Relaxed structures from a DFT study of Na on Ga's site in GaSb (F-43m)

They can include metastable forms and reference structures, such as a clean host or a free molecule. Learned potentials proposed many of the starting structures, and made any amorphous part.

A periodic cell (Ga26NaSb27, charge -2), relaxed in r2SCAN+rVV10 with forces of up to 0.15 eV/Å left:
54
Lattice="9.157 0 -9.157 0 9.157 -9.157 9.157 9.157 0" pbc="T T T"
Ga 12.075 12.078 -18.289
Ga 15.248 15.248 -18.1
Sb 10.325 10.424 -17.154
Sb 13.647 13.635 -16.798
Sb 16.853 16.891 -16.713
Ga 12.047 9.275 -15.424
Ga 9.187 12.078 -15.399
Ga 12.208 15.221 -15.26
Ga 9.117 6.124 -15.218
Ga 6.104 9.127 -15.2
Ga 15.245 12.21 -15.242
Sb 13.664 10.656 -13.807
Sb 10.67 13.637 -13.821
Sb 10.701 7.667 -13.74
Sb 7.628 10.722 -13.714
Sb 16.793 13.714 -13.712
Sb 13.732 16.751 -13.727
Ga 9.155 3.08 -12.151
Ga 6.122 6.094 -12.19
Ga 12.256 6.198 -12.175
Ga 3.112 9.133 -12.192
Ga 9.167 9.177 -12.206
Ga 15.304 9.409 -12.169
Ga 12.229 12.212 -12.228
Ga 6.156 12.289 -12.166
Ga 9.378 15.255 -12.214
Sb 10.729 4.63 -10.677
Sb 7.644 7.645 -10.671
Sb 4.613 10.728 -10.682
Sb 10.707 10.697 -10.664
Sb 13.759 13.714 -10.676
Sb 13.809 7.692 -10.632
Sb 7.691 13.796 -10.623
Sb 10.759 16.897 -10.597
Sb 16.985 10.712 -10.48
Ga 6.157 3.077 -9.153
Ga 3.1 6.123 -9.188
Ga 9.175 6.117 -9.137
Ga 6.113 9.177 -9.143
Ga 12.254 9.196 -9.113
Ga 9.202 12.23 -9.113
Sb 7.636 4.629 -7.585
Sb 4.579 7.67 -7.608
Sb 10.706 7.655 -7.608
Sb 7.654 10.698 -7.605
Sb 13.779 10.726 -7.58
Sb 10.709 13.799 -7.602
Ga 3.079 3.106 -6.073
Ga 6.144 6.198 -6.055
Ga 9.206 9.198 -6.057
Sb 4.613 4.649 -4.544
Sb 7.687 7.692 -4.503
Sb 10.732 10.727 -4.524
Na 7.844 7.787 -1.311

A periodic cell (Ga26NaSb27), relaxed in r2SCAN+rVV10:
54
Lattice="9.157 0 -9.157 0 9.157 -9.157 9.157 9.157 0" pbc="T T T"
Ga 12.068 12.122 -18.232
Sb 10.407 10.355 -17.115
Sb 13.68 13.68 -16.805
Sb 16.535 16.864 -16.469
Ga 12.103 9.296 -15.353
Ga 9.146 11.996 -15.446
Ga 9.084 6.196 -15.178
Ga 15.234 12.233 -15.235
Sb 10.634 13.538 -13.886
Sb 13.718 10.657 -13.752
Sb 10.694 7.697 -13.718
Sb 7.597 10.743 -13.66
Sb 16.782 13.716 -13.698
Sb 13.573 16.665 -13.578
Ga 12.222 6.193 -12.171
Ga 9.148 9.182 -12.186
Ga 12.23 12.218 -12.228
Ga 9.097 3.066 -12.117
Ga 6.129 6.062 -12.137
Ga 15.329 9.312 -12.136
Sb 11.317 16.487 -11.3
Sb 10.71 4.596 -10.68
Sb 7.645 7.635 -10.662
Sb 13.766 7.707 -10.657
Sb 10.681 10.724 -10.672
Sb 4.678 10.826 -10.605
Sb 13.848 13.582 -10.635
Sb 7.708 13.911 -10.622
Sb 17.019 10.537 -10.509
Na 8.988 17.09 -9.685
Ga 3.232 6.105 -9.195
Ga 9.167 6.084 -9.15
Ga 9.18 12.271 -9.152
Ga 6.238 2.926 -9.131
Ga 6.143 9.175 -9.144
Ga 12.202 9.19 -9.139
Ga 15.219 6.192 -9.033
Sb 10.631 13.93 -7.688
Sb 7.635 4.573 -7.61
Sb 10.68 7.639 -7.633
Sb 4.594 7.702 -7.609
Sb 7.643 10.751 -7.625
Sb 13.672 10.753 -7.59
Ga 3.011 3.247 -6.16
Ga 12.151 6.04 -6.135
Ga 6.13 6.156 -6.102
Ga 9.167 9.181 -6.124
Ga 5.897 0.139 -5.889
Sb 10.615 10.849 -4.669
Sb 4.575 4.672 -4.565
Sb 7.637 7.704 -4.57
Ga 9.232 6.066 -3.25
Ga 3.085 0.42 -3.083
Ga 6.16 3.24 -3.003

A periodic cell (Ga26NaSb27, charge -1, net moment 1 μB), relaxed in r2SCAN+rVV10 with forces of up to 0.16 eV/Å left:
54
Lattice="9.157 0 -9.157 0 9.157 -9.157 9.157 9.157 0" pbc="T T T"
Ga 12.083 12.145 -18.23
Ga 15.232 15.325 -18.187
Sb 10.437 10.413 -17.099
Sb 13.663 13.712 -16.799
Sb 16.715 16.841 -16.631
Ga 12.095 9.302 -15.35
Ga 9.194 12.042 -15.436
Ga 9.086 6.155 -15.173
Ga 15.213 12.247 -15.23
Sb 10.623 13.607 -13.863
Sb 10.689 7.695 -13.731
Sb 7.627 10.736 -13.724
Sb 13.697 10.671 -13.749
Sb 16.753 13.744 -13.685
Sb 13.685 16.803 -13.701
Ga 6.075 6.113 -12.162
Ga 12.215 6.2 -12.164
Ga 9.148 9.191 -12.197
Ga 12.212 12.238 -12.224
Ga 9.089 3.095 -12.131
Ga 15.306 9.323 -12.139
Sb 11.286 16.325 -11.228
Sb 10.703 4.612 -10.673
Sb 7.627 7.656 -10.668
Sb 10.68 10.724 -10.668
Sb 13.779 7.704 -10.649
Sb 4.607 10.788 -10.632
Sb 13.804 13.643 -10.627
Sb 7.636 13.835 -10.627
Sb 16.959 10.625 -10.548
Na 9.079 17.306 -9.812
Ga 6.202 2.985 -9.156
Ga 3.167 6.058 -9.083
Ga 9.158 6.115 -9.146
Ga 6.106 9.183 -9.145
Ga 12.221 9.204 -9.132
Ga 9.162 12.254 -9.138
Sb 7.639 4.587 -7.611
Sb 4.578 7.697 -7.587
Sb 10.68 7.664 -7.626
Sb 7.614 10.739 -7.609
Sb 13.737 10.738 -7.595
Sb 10.639 13.823 -7.595
Ga 3.048 3.142 -6.095
Ga 6.126 6.147 -6.09
Ga 12.177 6.092 -6.099
Ga 9.162 9.193 -6.097
Ga 6.053 0.049 -6.026
Sb 10.631 10.799 -4.585
Sb 4.574 4.659 -4.547
Sb 7.621 7.706 -4.55
Ga 9.158 6.043 -3.18
Ga 3.08 0.215 -3.073
Ga 6.134 3.144 -3.028

A periodic cell (Ga26NaSb27), relaxed in r2SCAN+rVV10:
54
Lattice="9.157 0 -9.157 0 9.157 -9.157 9.157 9.157 0" pbc="T T T"
Ga 12.108 12.166 -18.242
Sb 10.477 10.445 -17.057
Sb 13.698 13.699 -16.799
Sb 16.493 16.858 -16.481
Ga 12.139 9.304 -15.334
Ga 9.065 6.2 -15.183
Ga 15.246 12.24 -15.235
Sb 10.637 13.573 -13.871
Sb 10.689 7.707 -13.738
Sb 13.743 10.668 -13.735
Sb 7.602 10.755 -13.671
Sb 16.808 13.691 -13.682
Sb 13.594 16.657 -13.582
Ga 12.207 6.193 -12.194
Ga 9.155 9.195 -12.197
Ga 12.235 12.231 -12.233
Ga 9.104 3.007 -12.092
Ga 6.15 6.05 -12.14
Ga 15.345 9.307 -12.126
Sb 11.353 16.475 -11.344
Sb 10.708 4.591 -10.696
Sb 7.655 7.643 -10.672
Sb 13.749 7.708 -10.678
Sb 10.683 10.735 -10.68
Sb 4.698 10.842 -10.606
Sb 13.88 13.561 -10.634
Sb 7.708 13.932 -10.625
Sb 17.081 10.43 -10.469
Na 9.391 17.108 -9.323
Ga 3.258 6.098 -9.211
Ga 9.172 6.084 -9.163
Ga 9.18 12.284 -9.163
Ga 6.284 2.875 -9.146
Ga 15.206 6.2 -9.063
Ga 6.158 9.183 -9.149
Ga 12.2 9.194 -9.149
Sb 10.634 13.94 -7.697
Sb 7.634 4.574 -7.63
Sb 10.678 7.645 -7.645
Sb 4.601 7.711 -7.619
Sb 7.654 10.76 -7.63
Sb 13.672 10.76 -7.603
Ga 9.152 2.888 -6.267
Ga 3.021 3.259 -6.165
Ga 12.153 6.053 -6.141
Ga 6.137 6.159 -6.118
Ga 9.172 9.185 -6.13
Ga 5.894 0.156 -5.895
Sb 10.634 10.844 -4.676
Sb 4.585 4.68 -4.573
Sb 7.635 7.711 -4.582
Ga 9.223 6.101 -3.234
Ga 3.107 0.431 -3.081
Ga 6.176 3.251 -3.009

A periodic cell (Ga26NaSb27, charge -1, net moment 1 μB), relaxed in r2SCAN+rVV10 with forces of up to 0.14 eV/Å left:
54
Lattice="9.157 0 -9.157 0 9.157 -9.157 9.157 9.157 0" pbc="T T T"
Ga 12.093 12.189 -18.215
Sb 10.475 10.493 -17.02
Sb 13.659 13.739 -16.771
Sb 16.698 16.852 -16.664
Ga 9.168 12.077 -15.391
Ga 12.104 9.308 -15.315
Ga 9.06 6.173 -15.183
Ga 15.202 12.257 -15.211
Sb 10.595 13.632 -13.829
Sb 10.666 7.702 -13.729
Sb 7.604 10.736 -13.711
Sb 13.687 10.689 -13.719
Sb 16.748 13.755 -13.672
Sb 13.674 16.817 -13.681
Ga 12.185 6.202 -12.161
Ga 9.133 9.199 -12.186
Ga 12.193 12.258 -12.203
Ga 9.065 3.083 -12.115
Ga 6.061 6.115 -12.149
Ga 15.287 9.321 -12.126
Sb 11.299 16.274 -11.27
Sb 10.677 4.614 -10.663
Sb 7.611 7.663 -10.656
Sb 10.66 10.734 -10.653
Sb 13.746 7.709 -10.649
Sb 4.587 10.794 -10.616
Sb 13.803 13.642 -10.601
Sb 7.609 13.836 -10.608
Sb 16.956 10.583 -10.535
Na 9.356 17.446 -9.621
Ga 6.203 2.961 -9.15
Ga 3.15 6.062 -9.076
Ga 9.141 6.121 -9.134
Ga 6.087 9.188 -9.132
Ga 12.198 9.207 -9.121
Ga 9.138 12.258 -9.122
Ga 15.207 6.179 -9.038
Sb 7.619 4.586 -7.607
Sb 4.559 7.699 -7.574
Sb 10.66 7.668 -7.609
Sb 7.594 10.741 -7.591
Sb 13.718 10.739 -7.586
Sb 10.62 13.828 -7.586
Ga 3.031 3.145 -6.087
Ga 6.108 6.144 -6.082
Ga 12.156 6.106 -6.071
Ga 9.142 9.196 -6.08
Ga 6.044 0.051 -6.03
Sb 10.617 10.8 -4.572
Sb 4.555 4.661 -4.535
Sb 7.592 7.71 -4.54
Ga 9.11 6.064 -3.144
Ga 3.049 0.219 -3.043
Ga 6.115 3.147 -3.015

A periodic cell (Ga26NaSb27, charge -1, net moment 1 μB), relaxed in r2SCAN+rVV10 with forces of up to 0.14 eV/Å left:
54
Lattice="9.157 0 -9.157 0 9.157 -9.157 9.157 9.157 0" pbc="T T T"
Ga 12.061 12.115 -18.229
Ga 15.225 15.298 -18.161
Sb 10.375 10.374 -17.133
Sb 13.645 13.683 -16.78
Sb 16.737 16.821 -16.627
Ga 12.066 9.3 -15.356
Ga 9.173 12.017 -15.425
Ga 9.09 6.137 -15.153
Ga 6.064 9.185 -15.175
Ga 15.207 12.23 -15.214
Ga 12.171 15.237 -15.239
Sb 10.63 13.579 -13.856
Sb 10.69 7.676 -13.711
Sb 7.617 10.717 -13.694
Sb 13.682 10.656 -13.736
Sb 16.733 13.743 -13.673
Sb 13.689 16.791 -13.699
Ga 9.149 9.175 -12.181
Ga 12.208 12.224 -12.199
Ga 9.092 3.119 -12.126
Ga 6.065 6.118 -12.144
Ga 12.229 6.194 -12.149
Ga 15.309 9.328 -12.113
Sb 11.239 16.344 -11.148
Sb 10.704 4.62 -10.655
Sb 7.629 7.644 -10.651
Sb 13.785 7.694 -10.624
Sb 10.679 10.704 -10.646
Sb 4.606 10.757 -10.614
Sb 13.79 13.651 -10.615
Sb 7.645 13.814 -10.603
Sb 16.939 10.685 -10.521
Ga 6.168 3.016 -9.113
Ga 9.153 6.109 -9.123
Ga 6.114 9.171 -9.126
Ga 12.22 9.189 -9.11
Ga 9.168 12.237 -9.116
Ga 3.159 6.051 -9.049
Sb 7.633 4.595 -7.575
Sb 4.58 7.691 -7.568
Sb 10.676 7.656 -7.602
Sb 7.618 10.725 -7.587
Sb 13.732 10.721 -7.568
Sb 10.641 13.8 -7.568
Ga 3.044 3.121 -6.066
Ga 6.119 6.151 -6.052
Ga 9.162 9.187 -6.073
Sb 10.63 10.781 -4.553
Sb 4.577 4.639 -4.526
Sb 7.633 7.696 -4.516
Ga 9.172 6.011 -3.167
Ga 3.091 0.181 -3.068
Ga 6.13 3.133 -2.999
Na 8.877 8.125 -0.786

A periodic cell (Ga63NaSb64, charge -2), relaxed in r2SCAN+rVV10:
128
Lattice="-12.2093 0 12.2093 0 12.2093 12.2093 -12.2093 12.2093 0" pbc="T T T"
Ga -9.166 6.134 3.044
Ga -6.088 3.054 3.053
Sb -10.694 10.697 4.533
Sb -4.573 4.601 4.587
Sb -7.63 7.658 4.58
Sb -13.746 13.744 4.552
Ga -0.008 6.044 6.05
Ga -9.159 3.055 6.125
Ga -6.098 6.134 6.112
Ga -9.18 9.193 6.087
Ga -12.225 12.201 6.069
Ga -6.151 12.209 6.059
Ga -15.252 15.26 6.1
Sb -7.622 4.602 7.639
Sb -10.685 7.639 7.621
Sb -4.563 7.658 7.647
Sb -13.742 10.682 7.622
Sb -7.631 10.684 7.635
Sb -16.795 13.738 7.624
Sb -10.695 13.725 7.616
Sb -13.742 16.795 7.641
Ga -9.162 6.122 9.168
Ga -12.218 9.155 9.152
Ga -6.068 9.2 9.185
Ga -15.269 12.204 9.151
Ga -9.159 12.216 9.155
Ga -18.316 15.262 9.168
Ga -12.203 15.258 9.153
Ga -15.234 18.354 9.184
Sb -10.669 4.573 10.681
Sb -13.736 7.627 10.683
Sb -7.617 7.651 10.681
Sb -16.796 10.683 10.679
Sb -10.684 10.682 10.684
Sb -4.527 10.713 10.714
Sb -19.863 13.746 10.674
Sb -13.737 13.735 10.682
Sb -7.625 13.733 10.691
Sb -16.776 16.796 10.679
Sb -10.684 16.79 10.687
Sb -13.711 19.886 10.71
Na -1.336 10.833 10.88
Ga -6.163 6.043 12.201
Ga -12.216 6.079 12.205
Ga -15.267 9.155 12.203
Ga -9.156 9.155 12.219
Ga -18.347 12.203 12.196
Ga -12.209 12.208 12.211
Ga -6.077 12.224 12.23
Ga -15.265 15.258 12.218
Ga -9.149 15.266 12.213
Ga -12.195 18.334 12.224
Ga -21.502 15.13 12.264
Ga -15.281 21.351 12.415
Sb -23.205 13.476 13.421
Sb -16.798 7.64 13.736
Sb -10.688 7.621 13.732
Sb -19.883 10.698 13.727
Sb -13.736 10.683 13.737
Sb -7.626 10.689 13.739
Sb -16.802 13.727 13.728
Sb -10.68 13.738 13.74
Sb -19.907 16.715 13.695
Sb -13.731 16.79 13.737
Sb -7.626 16.798 13.746
Sb -10.684 19.886 13.736
Sb -13.74 4.572 13.751
Sb -4.543 13.745 13.752
Sb -16.862 19.763 13.755
Sb -13.663 22.995 13.762
Ga -21.52 12.305 15.107
Ga -24.363 15.129 15.125
Ga -18.331 9.194 15.243
Ga -21.388 18.258 15.243
Ga -15.251 6.122 15.259
Ga -12.2 9.156 15.265
Ga -15.262 12.218 15.264
Ga -9.148 12.212 15.271
Ga -18.356 15.24 15.25
Ga -12.206 15.266 15.273
Ga -15.275 18.292 15.277
Ga -18.338 21.341 15.273
Ga -12.282 21.374 15.264
Ga -15.27 24.356 15.285
Sb -19.907 13.693 16.722
Sb -22.934 16.715 16.723
Sb -13.737 7.651 16.803
Sb -16.781 10.685 16.791
Sb -10.681 10.69 16.795
Sb -13.727 13.734 16.799
Sb -7.623 13.746 16.798
Sb -16.811 16.761 16.774
Sb -10.674 16.8 16.794
Sb -19.865 19.8 16.767
Sb -13.743 19.815 16.801
Sb -16.814 22.871 16.801
Ga -12.187 12.225 18.347
Ga -21.38 15.239 18.274
Ga -15.271 15.266 18.31
Ga -18.324 18.294 18.306
Ga -12.222 18.302 18.325
Ga -21.358 21.342 18.294
Ga -15.272 21.346 18.315
Ga -18.318 24.401 18.316
Ga -15.231 9.2 18.354
Sb -16.837 13.74 19.793
Sb -19.856 16.761 19.819
Sb -13.737 16.778 19.842
Sb -22.877 19.766 19.772
Sb -16.793 19.819 19.838
Sb -19.831 22.872 19.821
Sb -13.705 10.715 19.896
Sb -10.666 13.747 19.881
Ga -15.237 12.425 21.393
Ga -18.321 15.266 21.359
Ga -12.25 15.26 21.4
Ga -21.352 18.294 21.354
Ga -15.265 18.3 21.366
Ga -18.314 21.347 21.36
Ga -24.214 21.355 21.355
Ga -21.345 24.359 21.366
Sb -16.789 16.778 22.894
Sb -19.828 19.815 22.889
Sb -22.869 23.001 22.975
Sb -13.572 13.736 23.059
Ga -15.233 15.259 24.381
Ga -18.304 18.303 24.41
Ga -21.364 21.376 24.351

A periodic cell (Ga63NaSb64), relaxed in r2SCAN+rVV10:
128
Lattice="-12.2093 0 12.2093 0 12.2093 12.2093 -12.2093 12.2093 0" pbc="T T T"
Ga -9.076 9.098 0.023
Ga -9.167 6.116 3.049
Ga -3.109 0.055 3.096
Ga -6.112 3.055 3.056
Ga -12.25 9.137 3.111
Ga -6.111 9.164 3.052
Sb -4.581 4.578 4.579
Sb -7.633 7.631 4.581
Sb -10.684 10.688 4.567
Sb -13.731 13.749 4.578
Ga -0.014 6.035 6.038
Ga -3.057 3.055 6.106
Ga -6.106 6.105 6.107
Ga -9.169 9.162 6.101
Ga -3.044 9.166 6.123
Ga -12.218 12.2 6.095
Ga -6.125 12.201 6.085
Sb -7.635 4.577 7.632
Sb -10.687 7.623 7.628
Sb -4.581 7.634 7.635
Sb -13.741 10.679 7.632
Sb -7.634 10.676 7.631
Sb -16.795 13.727 7.626
Sb -10.69 13.732 7.622
Sb -13.743 16.782 7.629
Ga -9.11 0.079 9.101
Ga -9.167 18.312 9.146
Ga -6.106 3.053 9.157
Ga -9.167 6.102 9.165
Ga -3.045 6.119 9.162
Ga -18.32 9.152 9.171
Ga -12.214 9.151 9.155
Ga -6.096 9.171 9.169
Ga -15.265 12.21 9.154
Ga -9.16 12.213 9.151
Ga -12.213 15.259 9.152
Sb -10.694 4.555 10.674
Sb -13.739 7.624 10.683
Sb -7.633 7.629 10.681
Sb -16.787 10.682 10.683
Sb -10.684 10.681 10.68
Sb -4.561 10.703 10.678
Sb -13.739 13.735 10.684
Sb -7.632 13.733 10.684
Sb -19.843 13.754 10.701
Sb -16.786 16.784 10.674
Sb -10.69 16.787 10.684
Sb -13.741 19.86 10.698
Na -12.234 23.885 11.993
Ga -6.154 6.048 12.196
Ga -12.217 6.085 12.204
Ga -15.265 9.152 12.208
Ga -9.163 9.152 12.209
Ga -18.327 12.197 12.208
Ga -12.213 12.207 12.208
Ga -6.1 12.206 12.209
Ga -15.27 15.26 12.21
Ga -9.158 15.262 12.208
Ga -12.215 18.322 12.209
Ga -6.074 18.272 12.216
Ga -3.115 9.137 12.251
Ga -21.453 15.207 12.261
Sb -23.027 13.601 13.604
Sb -13.747 4.561 13.736
Sb -16.793 7.628 13.735
Sb -10.693 7.622 13.729
Sb -13.74 10.681 13.736
Sb -7.637 10.683 13.732
Sb -16.795 13.729 13.732
Sb -10.687 13.735 13.735
Sb -4.586 13.76 13.718
Sb -19.886 16.742 13.719
Sb -13.739 16.784 13.735
Sb -7.636 16.786 13.741
Sb -16.854 19.77 13.723
Sb -10.704 19.851 13.744
Sb -19.855 10.701 13.759
Sb -13.935 22.752 13.938
Ga -9.171 6.083 15.244
Ga -6.12 9.143 15.247
Ga -21.439 12.293 15.214
Ga -24.379 15.196 15.18
Ga -15.259 6.107 15.258
Ga -12.213 9.152 15.258
Ga -15.268 12.209 15.263
Ga -9.16 12.209 15.262
Ga -18.343 15.248 15.255
Ga -12.213 15.261 15.265
Ga -15.281 18.307 15.26
Sb -22.908 16.734 16.732
Sb -13.741 7.63 16.789
Sb -16.784 10.675 16.789
Sb -10.692 10.684 16.783
Sb -19.858 13.709 16.777
Sb -13.739 13.732 16.79
Sb -7.635 13.732 16.792
Sb -16.808 16.769 16.778
Sb -10.681 16.785 16.787
Sb -19.858 19.822 16.775
Sb -13.746 19.783 16.825
Sb -16.813 22.87 16.794
Ga -9.181 9.141 18.3
Ga -12.216 12.202 18.322
Ga -6.108 12.209 18.309
Ga -21.376 15.253 18.291
Ga -15.283 15.255 18.313
Ga -9.166 15.259 18.319
Ga -18.326 18.309 18.309
Ga -12.212 18.287 18.329
Ga -15.261 21.362 18.313
Sb -16.819 13.716 19.814
Sb -10.721 13.761 19.844
Sb -19.857 16.773 19.828
Sb -13.754 16.785 19.83
Sb -22.912 19.758 19.763
Sb -16.798 19.837 19.838
Sb -19.835 22.867 19.815
Sb -13.752 10.709 19.865
Ga -12.207 9.104 21.289
Ga -15.251 12.313 21.394
Ga -18.32 15.256 21.351
Ga -12.293 15.27 21.389
Ga -15.268 18.316 21.361
Sb -22.556 22.597 22.579
Sb -13.71 13.733 22.935
Sb -16.788 16.774 22.876
Sb -19.793 19.769 22.895
Ga -15.251 15.269 24.369

A periodic cell (Ga63NaSb64, charge -1, net moment 1 μB), relaxed in r2SCAN+rVV10:
128
Lattice="-12.2093 0 12.2093 0 12.2093 12.2093 -12.2093 12.2093 0" pbc="T T T"
Ga -9.078 9.071 0.067
Ga -3.048 6.094 3.05
Ga -6.11 9.147 3.046
Sb -4.58 4.573 4.578
Sb -7.638 7.628 4.58
Sb -10.697 10.674 4.55
Sb -13.741 13.723 4.559
Ga -12.215 18.24 6.043
Ga -6.11 6.096 6.103
Ga -9.179 9.159 6.093
Ga -3.044 9.155 6.124
Ga -12.22 12.189 6.084
Ga -6.127 12.192 6.084
Ga -15.258 15.248 6.095
Ga -9.168 15.244 6.088
Sb -7.638 4.575 7.634
Sb -10.689 7.619 7.624
Sb -4.584 7.626 7.634
Sb -13.744 10.67 7.623
Sb -7.637 10.667 7.626
Sb -16.794 13.729 7.624
Sb -10.695 13.718 7.618
Sb -13.744 16.78 7.625
Ga -9.098 0.073 9.093
Ga -12.219 9.14 9.15
Ga -0.035 9.09 9.09
Ga -15.266 12.198 9.148
Ga -9.16 12.201 9.148
Ga -6.116 15.246 9.14
Ga -12.211 15.252 9.147
Ga -9.173 6.095 9.165
Ga -6.096 9.166 9.17
Ga -18.314 15.257 9.158
Ga -15.251 18.323 9.164
Ga -9.165 18.314 9.151
Sb -10.692 4.549 10.674
Sb -13.741 7.612 10.678
Sb -7.633 7.626 10.677
Sb -16.79 10.675 10.681
Sb -10.687 10.67 10.675
Sb -4.556 10.682 10.693
Sb -13.74 13.728 10.678
Sb -7.633 13.724 10.682
Sb -19.844 13.761 10.709
Sb -16.784 16.785 10.679
Sb -10.687 16.78 10.679
Sb -13.757 19.854 10.717
Ga -12.221 6.069 12.201
Ga -6.146 6.057 12.2
Ga -15.267 9.139 12.204
Ga -9.166 9.14 12.209
Ga -18.327 12.192 12.203
Ga -12.213 12.195 12.203
Ga -6.097 12.197 12.208
Ga -15.268 15.251 12.211
Ga -9.158 15.253 12.206
Ga -12.213 18.308 12.205
Ga -6.07 18.257 12.205
Ga -21.437 15.22 12.277
Ga -15.304 21.354 12.295
Sb -23.008 13.622 13.614
Sb -13.748 4.553 13.735
Sb -16.794 7.614 13.732
Sb -10.698 7.61 13.725
Sb -13.742 10.672 13.734
Sb -7.635 10.672 13.731
Sb -16.802 13.725 13.734
Sb -10.688 13.728 13.733
Sb -4.575 13.733 13.734
Sb -19.871 16.76 13.729
Sb -13.745 16.786 13.738
Sb -7.632 16.781 13.738
Sb -16.849 19.78 13.728
Sb -19.852 10.702 13.764
Sb -10.72 19.841 13.762
Sb -13.789 22.857 13.783
Ga -21.439 12.283 15.222
Ga -24.389 15.184 15.19
Ga -9.172 6.084 15.255
Ga -12.212 9.141 15.259
Ga -15.271 12.198 15.262
Ga -9.156 12.2 15.259
Ga -18.344 15.243 15.261
Ga -12.217 15.253 15.261
Ga -6.106 15.25 15.258
Ga -15.287 18.302 15.266
Ga -9.166 18.312 15.255
Ga -18.334 21.34 15.259
Ga -12.294 21.359 15.291
Ga -15.273 24.393 15.26
Sb -22.906 16.726 16.733
Sb -13.741 7.622 16.791
Sb -16.788 10.663 16.79
Sb -10.688 10.678 16.783
Sb -19.861 13.706 16.779
Sb -13.744 13.728 16.792
Sb -7.635 13.732 16.792
Sb -16.808 16.764 16.781
Sb -10.685 16.782 16.785
Sb -19.864 19.824 16.788
Sb -13.75 19.794 16.816
Sb -16.799 22.866 16.779
Ga -9.176 9.144 18.318
Ga -12.215 12.196 18.319
Ga -6.084 12.199 18.283
Ga -15.286 15.246 18.318
Ga -9.171 15.252 18.321
Ga -18.33 18.297 18.31
Ga -12.218 18.29 18.318
Ga -15.276 21.346 18.315
Sb -16.822 13.709 19.817
Sb -10.729 13.761 19.849
Sb -19.862 16.772 19.834
Sb -13.756 16.79 19.822
Sb -22.923 19.764 19.773
Sb -16.813 19.833 19.842
Sb -19.816 22.887 19.801
Sb -13.759 10.712 19.864
Ga -15.266 12.297 21.404
Ga -12.303 15.27 21.389
Ga -15.278 18.304 21.357
Ga -18.332 21.36 21.377
Sb -22.461 22.485 22.496
Sb -13.723 13.737 22.932
Sb -16.784 16.757 22.875
Sb -19.794 19.771 22.91
Na -24.276 23.948 24.039
Ga -15.261 15.245 24.385

A periodic cell (Ga63NaSb64, charge -2), relaxed in r2SCAN+rVV10:
128
Lattice="-12.2093 0 12.2093 0 12.2093 12.2093 -12.2093 12.2093 0" pbc="T T T"
Ga -9.165 6.131 3.046
Ga -6.089 3.054 3.052
Sb -10.684 10.69 4.549
Sb -13.743 13.746 4.548
Sb -4.575 4.595 4.586
Sb -7.629 7.649 4.58
Ga -9.159 3.055 6.123
Ga -6.1 6.129 6.111
Ga -0.006 6.051 6.053
Ga -9.173 9.181 6.094
Ga -12.225 12.206 6.071
Ga -6.154 12.206 6.057
Ga -9.172 15.244 6.073
Ga -15.255 15.257 6.098
Sb -7.623 4.596 7.635
Sb -10.685 7.633 7.623
Sb -4.566 7.652 7.644
Sb -13.738 10.682 7.622
Sb -7.629 10.681 7.636
Sb -16.793 13.735 7.626
Sb -10.695 13.724 7.618
Sb -13.743 16.791 7.636
Ga -9.144 18.293 9.15
Ga -9.161 6.118 9.166
Ga -12.217 9.153 9.152
Ga -6.071 9.193 9.183
Ga -15.269 12.203 9.151
Ga -9.159 12.216 9.154
Ga -18.319 15.259 9.165
Ga -12.206 15.26 9.153
Ga -6.114 15.269 9.155
Ga -15.238 18.35 9.18
Sb -10.67 4.571 10.68
Sb -13.738 7.624 10.682
Sb -7.62 7.646 10.679
Sb -16.797 10.683 10.681
Sb -10.683 10.68 10.68
Sb -4.533 10.706 10.711
Sb -19.867 13.748 10.678
Sb -13.739 13.734 10.68
Sb -7.628 13.732 10.69
Sb -16.781 16.793 10.677
Sb -10.686 16.788 10.688
Sb -13.715 19.884 10.705
Na -1.347 10.84 10.871
Ga -6.16 6.05 12.203
Ga -12.216 6.08 12.206
Ga -15.268 9.154 12.204
Ga -9.156 9.156 12.217
Ga -18.346 12.208 12.198
Ga -12.209 12.21 12.211
Ga -6.079 12.224 12.228
Ga -15.266 15.261 12.214
Ga -9.15 15.268 12.213
Ga -12.199 18.336 12.221
Ga -6.104 18.307 12.202
Ga -21.499 15.139 12.276
Ga -15.279 21.352 12.417
Sb -23.161 13.463 13.462
Sb -16.796 7.632 13.735
Sb -10.688 7.622 13.731
Sb -19.868 10.692 13.737
Sb -13.738 10.681 13.736
Sb -7.626 10.688 13.736
Sb -16.797 13.727 13.727
Sb -10.679 13.737 13.74
Sb -4.545 13.744 13.749
Sb -19.903 16.721 13.702
Sb -13.731 16.788 13.734
Sb -7.629 16.795 13.747
Sb -10.683 19.879 13.738
Sb -13.74 4.567 13.75
Sb -16.858 19.762 13.76
Sb -13.644 22.989 13.753
Ga -21.496 12.289 15.133
Ga -24.349 15.137 15.13
Ga -18.324 9.181 15.248
Ga -18.348 15.245 15.248
Ga -21.383 18.272 15.247
Ga -15.253 6.117 15.259
Ga -12.202 9.156 15.265
Ga -15.264 12.216 15.264
Ga -9.148 12.213 15.272
Ga -12.206 15.268 15.271
Ga -15.272 18.291 15.276
Ga -18.334 21.35 15.273
Ga -12.269 21.377 15.269
Ga -15.261 24.359 15.274
Sb -19.9 13.705 16.729
Sb -22.927 16.722 16.728
Sb -13.74 7.646 16.8
Sb -16.783 10.681 16.791
Sb -10.684 10.689 16.794
Sb -13.728 13.732 16.793
Sb -7.624 13.746 16.796
Sb -16.808 16.761 16.776
Sb -10.672 16.795 16.791
Sb -19.859 19.809 16.773
Sb -13.743 19.819 16.796
Sb -16.808 22.879 16.798
Ga -12.193 12.225 18.345
Ga -15.266 15.267 18.307
Ga -18.322 18.297 18.308
Ga -12.219 18.307 18.317
Ga -21.36 21.35 18.3
Ga -15.271 21.352 18.314
Ga -18.319 24.404 18.315
Ga -15.236 9.194 18.35
Sb -16.85 13.753 19.782
Sb -19.854 16.761 19.821
Sb -13.734 16.786 19.835
Sb -22.873 19.767 19.777
Sb -16.793 19.824 19.837
Sb -19.835 22.879 19.826
Sb -13.709 10.707 19.89
Sb -10.67 13.746 19.876
Ga -15.261 12.411 21.37
Ga -12.252 15.266 21.391
Ga -15.266 18.302 21.364
Ga -24.213 21.359 21.358
Ga -18.317 21.352 21.361
Ga -21.357 24.363 21.374
Sb -16.794 16.786 22.895
Sb -19.836 19.821 22.89
Sb -13.62 13.739 23.006
Sb -22.88 23.001 22.996
Ga -15.239 15.262 24.376
Ga -21.363 21.381 24.363
